Relaxed structures: Pt4CuSn

Films of Pt4CuSn were cut with (010) or (100) faces. Each has the bulk's composition, and bare surfaces. Indices refer to the conventional cell of the ordered crystal (C2/m). The in-plane lattice was held at the bulk's, and all atoms relaxed.

Pt4CuSn (C2/m), relaxed in r2SCAN+SOC:
{"group": "C2/m", "cell": {"a": 4.538, "b": 9.41, "c": 4.502, "beta": 103.74}, "sites": [["Cu", "2a", 0, 0, 0], ["Pt", "4g", 0, 0.3375, 0], ["Pt", "4h", 0, 0.157, 0.5], ["Sn", "2d", 0, 0.5, 0.5]]}

The (010) surface of Pt4CuSn (C2/m), 9.4 Å film, relaxed in r2SCAN:
12
Lattice="4.4704 0.0253 0 -1.037 4.387 0 0 0 20.7246" pbc="T T F"
Pt 0 0 6.547
Pt 1.717 2.206 6.539
Sn 2.235 0.013 7.939
Cu -0.519 2.193 7.981
Pt 1.717 2.206 9.479
Pt 0 0 9.558
Pt 2.235 0.013 11.246
Pt -0.519 2.193 11.167
Cu 0 0 12.743
Sn 1.717 2.206 12.785
Pt 2.235 0.013 14.186
Pt -0.519 2.193 14.178

The (010) surface of Pt4CuSn (C2/m), 9.4 Å film, relaxed in PBEsol:
12
Lattice="4.4815 0 0 -1.0644 4.3864 0 0 0 20.7246" pbc="T T F"
Pt 0 0 6.618
Pt 1.709 2.193 6.605
Sn 2.241 0 7.984
Cu -0.532 2.193 8.028
Pt 1.709 2.193 9.502
Pt 0 0 9.581
Pt -0.532 2.193 11.144
Pt 2.241 0 11.223
Cu 0 0 12.697
Sn 1.709 2.193 12.741
Pt 2.241 0 14.12
Pt -0.532 2.193 14.106

The (010) surface of Pt4CuSn (C2/m), 9.4 Å film, relaxed in r2SCAN+SOC:
12
Lattice="4.5016 -0.0044 0 -1.0736 4.4091 0 0 0 20.7246" pbc="T T F"
Pt 0 0 6.6
Pt 1.714 2.202 6.594
Sn 2.251 -0.002 7.968
Cu -0.537 2.205 8.012
Pt 1.714 2.202 9.496
Pt 0 0 9.577
Pt -0.537 2.205 11.148
Pt 2.251 -0.002 11.228
Cu 0 0 12.712
Sn 1.714 2.202 12.757
Pt 2.251 -0.002 14.13
Pt -0.537 2.205 14.125

The (100) surface of Pt4CuSn (C2/m), 8.8 Å film, relaxed in r2SCAN+SOC:
24
Lattice="9.4097 0 0 0 4.5018 0 0 0 19.5797" pbc="T T F"
Sn 0 1.606 6.239
Cu 4.705 3.834 6.521
Pt 3.277 1.602 6.58
Pt 6.133 1.602 6.58
Pt 1.526 3.853 6.575
Pt 7.884 3.853 6.575
Pt 1.444 1.242 8.613
Pt 7.966 1.242 8.613
Cu 0 3.453 8.689
Pt 3.173 3.473 8.712
Pt 6.237 3.473 8.712
Sn 4.705 1.205 8.761
Sn 0 0.624 10.818
Pt 1.532 2.857 10.868
Cu 4.705 2.877 10.891
Pt 7.878 2.857 10.868
Pt 3.261 0.586 10.966
Pt 6.148 0.586 10.966
Pt 1.428 0.227 13
Pt 7.981 0.227 13
Pt 3.179 2.477 13.005
Pt 6.231 2.477 13.005
Cu 0 2.496 13.059
Sn 4.705 0.222 13.34
